Relaxed structures: In5Al3P7As

The amount of Pb in In5Al3P7As was varied, by putting it in place of one In atom (site 1 of 4) in cells of 32 and 16 atoms. In each cell the atoms and the lattice relaxed.

Pb substituting for In (site 1 of 4) in In5Al3P7As (Cm), 10% Pb, relaxed in PBEsol (VASP):
32
Lattice="8.1724 0 -0.0027 0 -8.1664 0 0.0039 4.0832 -11.4989" pbc="T T T"
P 2.097 0 -10.28
As 6.079 0 -10.287
As 2 -4.083 -10.236
P 6.178 -4.083 -10.229
In 0.04 0 -8.796
In 4.125 -4.083 -8.731
In 8.14 -4.083 -8.616
In 4.052 0 -8.644
P 4.085 -2.073 -7.178
P 8.174 -1.976 -7.221
P 8.174 1.976 -7.221
P 4.085 2.073 -7.178
In 2.022 -6.13 -5.7
In 2.022 -2.036 -5.7
In 6.15 -1.998 -5.705
In 6.15 1.998 -5.705
P 6.381 -4.083 -4.28
P 1.814 -4.083 -4.225
P 2.144 0 -4.183
P 6.033 0 -4.143
Pb 4.116 -4.083 -2.829
In 0.02 0 -2.776
Al 4.072 0 -2.786
Al 8.158 -4.083 -2.747
P 8.169 -6.035 -1.36
P 8.169 -2.131 -1.36
P 4.084 -6.316 -1.311
P 4.084 -1.85 -1.311
Al 6.133 -6.191 -0.072
Al 2.038 -6.094 -0.074
Al 2.038 -2.073 -0.074
Al 6.133 -1.975 -0.072

Pb substituting for In (site 1 of 4) in In5Al3P7As (Cm), 20% Pb, spin-polarized, relaxed in PBEsol (VASP):
16
Lattice="4.1081 -4.0894 -0.0028 4.1081 4.0894 -0.0028 4.1001 0 11.5474" pbc="T T T"
As 1.99 0 1.256
P 6.222 0 1.262
In 4.144 0 2.723
In 8.178 0 2.895
P 4.103 -1.981 4.307
P 4.103 1.981 4.307
In 6.156 -2.064 5.794
In 6.156 2.064 5.794
P 6.409 0 7.252
P 10.029 0 7.3
Pb 4.129 0 8.707
Al 8.195 0 8.784
P 8.202 -1.863 10.256
P 8.202 1.863 10.256
Al 10.26 -1.995 11.493
Al 10.26 1.995 11.493
